Relaxed structures: InAlO3

In InAlO3, a fraction x of the Al atoms was replaced by Ga. Every composition used one cell of 10 atoms with 2 of these sites, and the atoms and the lattice relaxed.

In2AlGaO6 (Cm), relaxed in PBE:
{"group": "Cm", "cell": {"a": 13.122, "b": 3.229, "c": 6.03, "beta": 101.39}, "sites": [["Al", "2a", 0.0897, 0, 0.7917], ["Ga", "2a", 0.4108, 0.5, 0.2061], ["In", "2a", 0.153, 0.5, 0.3115], ["In", "2a", 0.3487, 0, 0.6868], ["O", "2a", 0.022, 0.5, 0.7515], ["O", "2a", 0.153, 0, 0.0808], ["O", "2a", 0.1692, 0, 0.5765], ["O", "2a", 0.3277, 0.5, 0.4287], ["O", "2a", 0.3417, 0.5, 0.9096], ["O", "2a", 0.484, 0, 0.2568]]}
